Ta4RhNi (I422)

This crystal was modelled from Ta4CoGa (I422) by replacing Co by Rh, then replacing Ga by Sn, then replacing Sn by Ni.

How was it computed?
We optimised the atoms and lattice with plane-wave PBEsol, keeping the symmetry. For comparison we relaxed it with the hybrid HSE06, the machine-learned potential MACE-MPA-0 and the hybrid HSE12s.

Computing times, on virtual CPUs of a shared AMD EPYC server
Method | k-points | One run
PBEsol | 10×10×10 | 54 s on 1 CPU
r2SCAN | 10×10×10 | 48 s on 1 CPU
HSE12s | 8×8×8 | 76 s on 6 CPUs
HSE06 | 8×8×8 | 52 s on 6 CPUs
MACE-MPA-0 | n/a | under 1 s on 1 CPU
One run is the wall time to compute the 6-atom cell from scratch, at fixed geometry with those k-points, plus any analysis of its bands, orbitals and charges, which differs between methods.

The properties listed below are for a state with no moment on Ni. HSE06 tends to make a metal's bands too wide and its moments too large, so a GGA is often nearer to measurement. HSE12s tends to make a metal's bands too wide and its moments too large, so a GGA is often nearer to measurement. HSE12s is a refit of the screened hybrid HSE06, with more exact exchange of half the range. The density of states is a broadened average over interpolated bands, and can be 20% or more from the value at the Fermi level itself.

Where are the atoms?
data_Ta4RhNi
_symmetry_space_group_name_H-M 'I422'
_symmetry_Int_Tables_number 97
_cell_length_a 6.215
_cell_length_b 6.215
_cell_length_c 4.959
_cell_angle_alpha 90
_cell_angle_beta 90
_cell_angle_gamma 90
loop_
_atom_site_label
_atom_site_fract_x
_atom_site_fract_y
_atom_site_fract_z
Rh1 0 0 0
Ni1 0 0 0.5
Ta1 0.3428 0.1572 0.25

What does the calculation predict?
Property | PBEsol | HSE06 | MACE-MPA-0 | HSE12s
Formation energy (eV/atom) | −0.281 | −0.335 | −0.255 | n/a
Volume per atom (Å³) | 15.96 | 16.17 | 16.47 | 16.11
Bulk modulus (GPa) | 238 | 239 | 247 | n/a
Density of states at E_F (states/eV per atom) | 0.86 | 0.62 | n/a | 0.64
Shear modulus (GPa) | 80 | 75 | 60 | n/a
Debye temperature from elasticity (K) | 303 | 294 | 266 | n/a
Highest phonon at Γ (cm⁻¹) | 344 | 345 | 244 | n/a

It has no band gap in PBEsol, and the states at the Fermi level are mainly Ta d. It has none in HSE12s or HSE06 either.

What is known of its stability?
At 0 K, PBEsol finds no imaginary vibration at the zone centre.